Crystal record: La2Ti4CoIr3 (Amm2)

This crystal was modelled from LaTi2Ir2 (I4/mmm) by replacing 25% of the Ir by Co in an ordered pattern.

Method
Structure relaxed by r2SCAN in a DFT program. Relaxed separately: PBEsol and the machine-learned potential PET-OMat-S.

Computing times, on virtual CPUs of a shared AMD EPYC server
Method | k-points | One run
r2SCAN | 6×5×6 | 2.3 min on 1 CPU
PBEsol | 6×5×6 | 1.7 min on 1 CPU
PET-OMat-S | n/a | under 1 s on 1 CPU
One run is the wall time to compute the 10-atom cell from scratch, at fixed geometry with those k-points, plus any analysis of its bands, orbitals and charges, which differs between methods.

The properties listed below are for a state with no moment on Co. The density of states is a broadened average over interpolated bands, and can be 20% or more from the value at the Fermi level itself.

Structure
The crystal is orthorhombic (Amm2). Its primitive cell in POSCAR format:
La2Ti4CoIr3
1.0
4.2801 4.2801 0
4.2761 -4.2761 0
-2.14 -2.14 -5.3103
Ti La Co Ir
4 2 1 3
Direct
0.001 0.7442 0.4954
0.4944 0.2558 0.4954
0.4944 0.7442 0.4954
0.001 0.2558 0.4954
0.9982 0 0.9964
0.4999 0.5 0.9997
0.129 0.5 0.2581
0.6233 0 0.2466
0.3738 0 0.7477
0.8849 0.5 0.7697

Properties
Property | r2SCAN | PBEsol | PET-OMat-S
Formation energy (eV/atom) | −0.687 | −0.618 | −0.665
Volume per atom (Å³) | 19.44 | 18.92 | 19.70
Bulk modulus (GPa) | n/a | 138 | 121
Density of states within 0.4 eV of E_F (states/eV per atom) | 0.86 | 0.87 | n/a
Shear modulus (GPa) | n/a | 33 | 28
Debye temperature from elasticity (K) | n/a | 233 | 215

It has no band gap in r2SCAN, and the states at the Fermi level are mainly Ti d and La d.

Stability
At 0 K, r2SCAN finds no imaginary vibration at the zone centre.